Relaxed structures: Y3RhPd2In2Sn

One point defect at a time was put into Y3RhPd2In2Sn: Rh-on-Pd antisite; Y-on-In antisite. The perfect cell has 27 atoms. Its lattice was held, and the atoms relaxed.

A neutral Rh-on-Pd antisite in Y3RhPd2In2Sn (Cm), 27-atom cell, relaxed in r2SCAN:
27
Lattice="-3.8036 6.6278 3.8403 3.8036 6.6278 -3.8403 -3.8036 0 -7.6805" pbc="T T T"
In -1.93 4.925 -9.437
In -1.912 8.336 -9.425
Rh -0.002 6.615 -8.379
Y -3.812 3.96 -6.874
Y -3.783 9.285 -6.831
Y -0.023 9.271 -6.844
Sn -1.907 6.627 -6.453
Sn 1.915 6.621 -6.462
In -1.905 1.711 -5.585
In -1.879 11.545 -5.59
Pd -5.707 4.427 -4.604
Pd -1.902 4.419 -4.612
Pd -5.724 8.832 -4.598
Rh -1.898 8.815 -4.619
Y -3.77 6.678 -3.852
Y -0.028 6.673 -3.868
Y -3.783 10.57 -3.083
Y -0.012 10.567 -3.079
Y 0.001 2.666 -3.049
In -1.896 4.905 -1.769
In -1.887 8.364 -1.762
Pd -1.89 2.196 -0.762
Pd -1.901 11.064 -0.759
Rh -3.775 6.639 -0.704
Rh -0.026 6.632 -0.679
Y -0.004 13.245 0.001
Sn -1.91 6.622 1.247

A neutral Rh-on-Pd antisite in Y3RhPd2In2Sn (Cm), 27-atom cell, relaxed in PBEsol:
27
Lattice="-3.7594 6.5792 3.8038 3.7594 6.5792 -3.8038 -3.7594 0 -7.6076" pbc="T T T"
In -1.906 4.876 -9.349
In -1.886 8.287 -9.337
Rh -0.002 6.565 -8.307
Y -3.764 13.147 -7.601
Y -3.767 3.934 -6.809
Y -3.741 9.216 -6.769
Y -0.019 9.205 -6.78
Sn -1.882 6.578 -6.384
Sn 1.891 6.572 -6.392
In -1.886 1.71 -5.536
In -1.859 11.45 -5.54
Pd -5.64 4.398 -4.56
Pd -1.88 4.391 -4.568
Rh -1.875 8.75 -4.574
Pd -5.66 8.764 -4.556
Y -3.73 6.628 -3.81
Y -0.023 6.622 -3.823
Y -3.741 10.491 -3.052
Y 0 2.646 -3.024
Y -0.01 10.489 -3.049
In -1.874 4.861 -1.753
In -1.865 8.31 -1.744
Pd -1.866 2.177 -0.756
Pd -1.879 10.984 -0.753
Rh -3.736 6.59 -0.707
Rh -0.021 6.583 -0.681
Sn -1.89 6.574 1.241

A neutral Y-on-In antisite in Y3RhPd2In2Sn (Cm), 27-atom cell, relaxed in r2SCAN:
27
Lattice="-3.8036 6.6278 3.8403 3.8036 6.6278 -3.8403 -3.8036 0 -7.6805" pbc="T T T"
In -2.024 4.996 -9.439
In -1.905 8.322 -9.426
Rh -0.032 6.608 -8.378
Y 0.003 4.101 -6.979
Y -3.861 4.018 -6.925
Y -3.841 9.365 -6.914
Y -0.053 9.28 -6.777
Sn 1.968 6.642 -6.508
Sn -2.019 6.679 -6.513
In -1.846 11.585 -5.584
Y -1.835 1.496 -5.478
Pd -1.866 4.371 -4.655
Pd -5.667 4.394 -4.589
Pd -1.988 8.852 -4.63
Pd -5.67 8.848 -4.516
Y -3.699 6.511 -3.875
Y -0.035 6.683 -3.865
Y 0.016 10.573 -3.057
Y 0.106 2.655 -2.937
In -1.822 4.82 -1.818
In -2.001 8.453 -1.821
Pd -1.985 11.09 -0.768
Pd -1.865 2.17 -0.743
Rh -3.547 6.537 -0.652
Rh -0.189 6.721 -0.74
Y -0.061 13.152 -0.043
Sn -1.826 6.656 1.359

A neutral Y-on-In antisite in Y3RhPd2In2Sn (Cm), 27-atom cell, relaxed in PBEsol:
27
Lattice="-3.7594 6.5792 3.8038 3.7594 6.5792 -3.8038 -3.7594 0 -7.6076" pbc="T T T"
In -2.001 4.944 -9.35
In -1.901 8.273 -9.338
Rh -0.035 6.569 -8.308
Y -3.82 3.978 -6.851
Y 0.005 4.068 -6.909
Y -3.799 9.3 -6.846
Y -0.051 9.21 -6.722
Sn -1.996 6.625 -6.441
Sn 1.942 6.594 -6.44
In -1.825 11.495 -5.531
Y -1.81 1.497 -5.435
Pd -1.837 4.345 -4.613
Pd -1.969 8.788 -4.59
Pd -5.603 4.365 -4.541
Pd -5.6 8.786 -4.48
Y -3.651 6.464 -3.825
Y -0.037 6.634 -3.829
Y 0.018 10.504 -3.032
Y 0.104 2.628 -2.918
In -1.801 4.769 -1.803
In -1.961 8.401 -1.804
Pd -1.964 11.016 -0.762
Pd -1.842 2.148 -0.738
Rh -3.507 6.494 -0.654
Rh -0.185 6.66 -0.735
Y -0.061 13.061 -0.033
Sn -1.804 6.604 1.36
